Relaxed structures: MgCdZnTe3

In MgCdZnTe3, a fraction x of the Te atoms was replaced by Se. Every composition used one cell of 12 atoms with 6 of these sites, and the atoms and the lattice relaxed.

MgCdZnTe3 (Cm), relaxed in r2SCAN:
{"group": "Cm", "cell": {"a": 7.786, "b": 4.498, "c": 11.439, "beta": 103.14}, "sites": [["Cd", "2a", 0.225, 0, 0.6747], ["Mg", "2a", 0.4425, 0, 0.3273], ["Te", "2a", 0.0262, 0.5, 0.5783], ["Te", "2a", 0.0799, 0, 0.24], ["Te", "2a", 0.3095, 0, 0.9284], ["Zn", "2a", 0.0004, 0, 0.0012]]}

MgCdZnTe3 (Cm), relaxed in PBEsol:
{"group": "Cm", "cell": {"a": 7.721, "b": 4.462, "c": 11.358, "beta": 103.13}, "sites": [["Cd", "2a", 0.2253, 0, 0.6753], ["Mg", "2a", 0.4426, 0, 0.328], ["Te", "2a", 0.0269, 0.5, 0.5799], ["Te", "2a", 0.0792, 0, 0.2386], ["Te", "2a", 0.3094, 0, 0.9283], ["Zn", "2a", 0.4999, 0.5, 0]]}

MgCdZnTe3 (Cm), relaxed in r2SCAN+rVV10:
{"group": "Cm", "cell": {"a": 7.739, "b": 4.471, "c": 11.392, "beta": 103.11}, "sites": [["Cd", "2a", 0.2747, 0.5, 0.3247], ["Mg", "2a", 0.0576, 0.5, 0.6724], ["Te", "2a", 0.1905, 0.5, 0.0715], ["Te", "2a", 0.4204, 0.5, 0.7605], ["Te", "2a", 0.4736, 0, 0.4216], ["Zn", "2a", 0.4998, 0.5, 0.9992]]}

Mg2Cd2Zn2Te5Se (Pm), relaxed in PBEsol:
{"group": "Pm", "cell": {"a": 7.64, "b": 4.415, "c": 11.171, "beta": 103.15}, "sites": [["Cd", "1a", 0.2222, 0, 0.6755], ["Cd", "1b", 0.7293, 0.5, 0.6746], ["Mg", "1a", 0.4229, 0, 0.3227], ["Mg", "1b", 0.9541, 0.5, 0.314], ["Se", "1a", 0.0783, 0, 0.2406], ["Te", "1a", 0.3078, 0, 0.9312], ["Te", "1a", 0.5254, 0, 0.579], ["Te", "1b", 0.0267, 0.5, 0.571], ["Te", "1b", 0.5812, 0.5, 0.243], ["Te", "1b", 0.8139, 0.5, 0.9332], ["Zn", "1a", 0.0046, 0, 0.0129], ["Zn", "1b", 0.5004, 0.5, 0.0022]]}

MgCdZnTeSe2 (Pm), relaxed in PBEsol:
{"group": "Pm", "cell": {"a": 7.37, "b": 4.263, "c": 10.778, "beta": 103.17}, "sites": [["Cd", "1a", 0.2204, 0, 0.676], ["Cd", "1b", 0.725, 0.5, 0.6584], ["Mg", "1a", 0.4277, 0, 0.3396], ["Mg", "1b", 0.9602, 0.5, 0.3289], ["Se", "1a", 0.08, 0, 0.242], ["Se", "1a", 0.307, 0, 0.9271], ["Se", "1a", 0.5215, 0, 0.5827], ["Se", "1b", 0.033, 0.5, 0.5754], ["Te", "1b", 0.5798, 0.5, 0.2432], ["Te", "1b", 0.8109, 0.5, 0.9246], ["Zn", "1a", 0.0154, 0, 0.0071], ["Zn", "1b", 0.4859, 0.5, 0.9949]]}

MgCdZnTeSe2 (Pm), relaxed in r2SCAN+rVV10:
{"group": "Pm", "cell": {"a": 7.381, "b": 4.269, "c": 10.798, "beta": 103.15}, "sites": [["Cd", "1a", 0.2201, 0, 0.6763], ["Cd", "1b", 0.7249, 0.5, 0.6577], ["Mg", "1a", 0.4276, 0, 0.3393], ["Mg", "1b", 0.9601, 0.5, 0.3286], ["Se", "1a", 0.0806, 0, 0.2433], ["Se", "1a", 0.307, 0, 0.9276], ["Se", "1a", 0.5205, 0, 0.5812], ["Se", "1b", 0.0328, 0.5, 0.5738], ["Te", "1b", 0.58, 0.5, 0.244], ["Te", "1b", 0.8111, 0.5, 0.9245], ["Zn", "1a", 0.0157, 0, 0.0082], ["Zn", "1b", 0.4862, 0.5, 0.9955]]}

Mg2Cd2Zn2TeSe5 (Pm), relaxed in PBEsol:
{"group": "Pm", "cell": {"a": 7.271, "b": 4.204, "c": 10.692, "beta": 103.06}, "sites": [["Cd", "1a", 0.2217, 0, 0.6748], ["Cd", "1b", 0.7296, 0.5, 0.6745], ["Mg", "1a", 0.4285, 0, 0.3399], ["Mg", "1b", 0.9592, 0.5, 0.3293], ["Se", "1a", 0.0775, 0, 0.2373], ["Se", "1a", 0.3058, 0, 0.9255], ["Se", "1a", 0.5278, 0, 0.5854], ["Se", "1b", 0.0285, 0.5, 0.5763], ["Se", "1b", 0.8123, 0.5, 0.928], ["Te", "1b", 0.5792, 0.5, 0.239], ["Zn", "1a", 0.0007, 0, 0.0005], ["Zn", "1b", 0.4959, 0.5, 0.9896]]}

MgCdZnSe3 (Cm), relaxed in r2SCAN:
{"group": "Cm", "cell": {"a": 7.229, "b": 4.176, "c": 10.584, "beta": 103.18}, "sites": [["Cd", "2a", 0.2248, 0, 0.6743], ["Mg", "2a", 0.4415, 0, 0.3246], ["Se", "2a", 0.0248, 0.5, 0.5742], ["Se", "2a", 0.0805, 0, 0.242], ["Se", "2a", 0.3104, 0, 0.9312], ["Zn", "2a", 0.0012, 0, 0.0037]]}

MgCdZnSe3 (Cm), relaxed in PBEsol:
{"group": "Cm", "cell": {"a": 7.189, "b": 4.154, "c": 10.527, "beta": 103.19}, "sites": [["Cd", "2a", 0.2749, 0.5, 0.3252], ["Mg", "2a", 0.0583, 0.5, 0.6749], ["Se", "2a", 0.1897, 0.5, 0.0691], ["Se", "2a", 0.42, 0.5, 0.7592], ["Se", "2a", 0.4745, 0, 0.4241], ["Zn", "2a", 0.4992, 0.5, 0.9975]]}

MgCdZnSe3 (Cm), relaxed in r2SCAN+rVV10:
{"group": "Cm", "cell": {"a": 7.192, "b": 4.154, "c": 10.548, "beta": 103.16}, "sites": [["Cd", "2a", 0.2749, 0.5, 0.3252], ["Mg", "2a", 0.0584, 0.5, 0.6752], ["Se", "2a", 0.1896, 0.5, 0.0688], ["Se", "2a", 0.4196, 0.5, 0.7584], ["Se", "2a", 0.4752, 0, 0.4258], ["Zn", "2a", 0.4989, 0.5, 0.9966]]}
